Relaxed structures: CaZrPt6B

In CaZrPt6B, every Pt atom was replaced by Ni or Pd. Each began in the structure of CaZrPt6B, and the atoms and the lattice relaxed within its symmetry.

CaZrNi6B (P4mm), held on the lattice of CaZrPt6B, relaxed in PBEsol (VASP):
{"group": "P4mm", "cell": {"a": 3.99, "c": 8.87}, "sites": [["B", "1b", 0.5, 0.5, 0.0346], ["Ca", "1a", 0, 0, 0.2329], ["Ni", "1b", 0.5, 0.5, 0.269], ["Ni", "1b", 0.5, 0.5, 0.7567], ["Ni", "2c", 0, 0.5, 0.5329], ["Ni", "2c", 0, 0.5, 0.9545], ["Zr", "1a", 0, 0, 0.732]]}
